Relaxed structures: CoPdO3

One point defect at a time was put into CoPdO3: Co-on-Pd antisite; O interstitial. The perfect cell has 40 atoms. Its lattice was held, and the atoms relaxed.

CoPdO3 (R-3), relaxed in r2SCAN+rVV10:
{"group": "R-3", "cell": {"a": 4.946, "c": 13.837}, "sites": [["Co", "6c", 0, 0, 0.156], ["O", "18f", 0.0194, 0.7062, 0.7586], ["Pd", "6c", 0, 0, 0.3519]]}

A neutral Co-on-Pd antisite in CoPdO3 (R-3), 40-atom cell, spin-polarized, relaxed in r2SCAN:
{"group": "R3", "cell": {"a": 9.915, "c": 13.88}, "sites": [["Co", "3a", 0, 0, 0.1596], ["Co", "3a", 0, 0, 0.3585], ["Co", "3a", 0, 0, 0.8438], ["Co", "9b", 0.0002, 0.4993, 0.155], ["Co", "9b", 0.0008, 0.5009, 0.843], ["O", "9b", 0.0087, 0.3515, 0.2405], ["O", "9b", 0.0112, 0.8248, 0.5739], ["O", "9b", 0.014, 0.8575, 0.245], ["O", "9b", 0.0205, 0.6771, 0.0915], ["O", "9b", 0.0211, 0.177, 0.0921], ["O", "9b", 0.1562, 0.0102, 0.7582], ["O", "9b", 0.161, 0.4825, 0.0901], ["O", "9b", 0.1739, 0.6849, 0.5748], ["Pd", "3a", 0, 0, 0.6478], ["Pd", "9b", 0.1662, 0.3338, 0.6847], ["Pd", "9b", 0.1679, 0.8303, 0.9814]]}

A neutral Co-on-Pd antisite in CoPdO3 (R-3), 40-atom cell, spin-polarized, relaxed in PBEsol (doubtful):
{"group": "R3", "cell": {"a": 9.88, "c": 13.843}, "sites": [["Co", "3a", 0, 0, 0.1579], ["Co", "3a", 0, 0, 0.3591], ["Co", "3a", 0, 0, 0.8451], ["Co", "9b", 0, 0.5005, 0.8438], ["Co", "9b", 0.0006, 0.5001, 0.1544], ["O", "9b", 0.0091, 0.3229, 0.5733], ["O", "9b", 0.0109, 0.8236, 0.5743], ["O", "9b", 0.0156, 0.8601, 0.2447], ["O", "9b", 0.0196, 0.6764, 0.0921], ["O", "9b", 0.0213, 0.1777, 0.0918], ["O", "9b", 0.1566, 0.0099, 0.7584], ["O", "9b", 0.1643, 0.4875, 0.0902], ["O", "9b", 0.1755, 0.6863, 0.5749], ["Pd", "3a", 0, 0, 0.6477], ["Pd", "9b", 0.1661, 0.3341, 0.6849], ["Pd", "9b", 0.1687, 0.8293, 0.9806]]}

A neutral Co-on-Pd antisite in CoPdO3 (R-3), 40-atom cell, spin-polarized, relaxed in r2SCAN+rVV10:
{"group": "R3", "cell": {"a": 9.892, "c": 13.837}, "sites": [["Co", "3a", 0, 0, 0.1595], ["Co", "3a", 0, 0, 0.3583], ["Co", "3a", 0, 0, 0.8439], ["Co", "9b", 0.0002, 0.4994, 0.1549], ["Co", "9b", 0.0008, 0.5008, 0.8431], ["O", "9b", 0.0087, 0.3515, 0.2406], ["O", "9b", 0.0111, 0.8248, 0.574], ["O", "9b", 0.0141, 0.8575, 0.2451], ["O", "9b", 0.0203, 0.6771, 0.0914], ["O", "9b", 0.021, 0.1768, 0.0921], ["O", "9b", 0.1563, 0.0102, 0.7581], ["O", "9b", 0.1611, 0.4828, 0.0901], ["O", "9b", 0.1739, 0.6848, 0.5748], ["Pd", "3a", 0, 0, 0.6478], ["Pd", "9b", 0.1663, 0.3339, 0.6847], ["Pd", "9b", 0.1679, 0.8304, 0.9813]]}

A neutral O interstitial in CoPdO3 (R-3), 40-atom cell, relaxed in r2SCAN:
41
Lattice="0 -5.7246 -4.6268 4.9577 2.8623 -4.6268 4.9577 -2.8623 4.6268" pbc="T T T"
Co 4.957 -2.887 -7.059
O 5.647 -4.243 -5.898
O 3.469 -2.807 -5.855
O 5.765 -1.631 -5.881
Pd 4.925 -0.021 -4.905
Pd 2.475 -4.3 -4.848
Pd 7.435 -4.333 -4.84
Pd 4.962 -2.892 -4.335
O 6.775 -2.994 -3.35
O 4.099 -1.264 -3.353
O 6.42 -0.118 -3.391
O 1.636 -5.567 -3.334
O 8.94 -4.409 -3.315
O 1.8 -2.978 -3.335
O 4.286 1.348 -3.341
O 6.633 -5.587 -3.245
O 4 -4.361 -3.233
Co 2.454 -1.416 -2.467
Co 7.466 -1.443 -2.499
Co 4.939 -5.687 -2.286
Co 4.936 -0.007 -2.205
Co 2.461 -4.281 -2.115
Co 7.468 -4.324 -2.135
O 5.986 -1.356 -1.442
O 3.103 -2.753 -1.252
O 8.122 -2.776 -1.288
O 0.934 -1.368 -1.337
O 3.24 -0.13 -1.326
O 5.593 -7.096 -1.191
O 5.849 -4.529 -1.202
O 8.243 -0.199 -1.244
O 3.441 -5.577 -1.144
Pd 5.059 -2.887 -0.461
Pd 2.343 -1.439 0.242
Pd 7.426 -1.455 0.275
Pd 4.953 -5.713 0.36
O 4.767 -1.204 0.386
O 4.143 -4.068 1.266
O 6.454 -2.947 1.282
O 4.045 -1.436 1.555
Co 4.943 -2.872 2.487

A neutral O interstitial in CoPdO3 (R-3), 40-atom cell, relaxed in PBEsol:
41
Lattice="0 -5.7042 -4.6143 4.94 2.8521 -4.6143 4.94 -2.8521 4.6143" pbc="T T T"
Co 4.934 -2.871 -7.049
O 5.612 -4.224 -5.88
O 5.749 -1.628 -5.865
O 3.455 -2.789 -5.845
Pd 4.912 -0.021 -4.897
Pd 2.464 -4.286 -4.846
Pd 7.404 -4.31 -4.834
Pd 4.938 -2.881 -4.317
O 6.398 -0.117 -3.373
O 1.617 -5.535 -3.32
O 8.903 -4.39 -3.303
O 1.801 -2.965 -3.317
O 6.75 -2.971 -3.333
O 4.089 -1.258 -3.345
O 4.27 1.343 -3.334
O 6.606 -5.552 -3.244
O 3.974 -4.358 -3.233
Co 2.449 -1.419 -2.472
Co 7.438 -1.431 -2.5
Co 4.919 -5.669 -2.293
Co 4.918 -0.005 -2.186
Co 2.452 -4.272 -2.105
Co 7.439 -4.301 -2.118
O 5.974 -1.337 -1.423
O 3.108 -2.752 -1.258
O 8.089 -2.765 -1.287
O 0.947 -1.362 -1.322
O 3.237 -0.14 -1.327
O 5.575 -7.076 -1.199
O 5.829 -4.526 -1.203
O 8.223 -0.197 -1.243
O 3.424 -5.562 -1.15
Pd 5.038 -2.892 -0.46
Pd 2.339 -1.429 0.252
Pd 7.404 -1.445 0.279
Pd 4.936 -5.701 0.365
O 4.759 -1.201 0.394
O 4.124 -4.055 1.267
O 6.423 -2.951 1.272
O 4.019 -1.432 1.547
Co 4.929 -2.867 2.492

A neutral O interstitial in CoPdO3 (R-3), 40-atom cell, relaxed in r2SCAN+rVV10:
41
Lattice="0 -5.7113 -4.6124 4.9462 2.8557 -4.6124 4.9462 -2.8557 4.6124" pbc="T T T"
Co 4.946 -2.881 -7.037
O 5.635 -4.237 -5.879
O 5.753 -1.628 -5.86
O 3.461 -2.801 -5.834
Pd 4.914 -0.02 -4.892
Pd 2.471 -4.292 -4.832
Pd 7.418 -4.324 -4.826
Pd 4.951 -2.886 -4.32
O 6.406 -0.118 -3.383
O 1.634 -5.556 -3.323
O 8.92 -4.4 -3.305
O 1.797 -2.972 -3.325
O 6.759 -2.988 -3.341
O 4.089 -1.262 -3.347
O 4.275 1.346 -3.333
O 6.616 -5.578 -3.231
O 3.993 -4.352 -3.221
Co 2.447 -1.414 -2.463
Co 7.448 -1.438 -2.495
Co 4.93 -5.675 -2.276
Co 4.923 -0.008 -2.198
Co 2.457 -4.272 -2.106
Co 7.451 -4.314 -2.126
O 5.971 -1.356 -1.438
O 8.104 -2.769 -1.285
O 0.929 -1.367 -1.337
O 3.23 -0.128 -1.325
O 5.581 -7.083 -1.183
O 5.839 -4.519 -1.192
O 3.097 -2.746 -1.247
O 8.224 -0.197 -1.241
O 3.433 -5.563 -1.136
Pd 5.045 -2.88 -0.458
Pd 2.337 -1.436 0.24
Pd 7.409 -1.451 0.273
Pd 4.942 -5.7 0.362
O 4.753 -1.193 0.383
O 4.133 -4.054 1.255
O 6.438 -2.939 1.274
O 4.032 -1.429 1.555
Co 4.931 -2.863 2.478
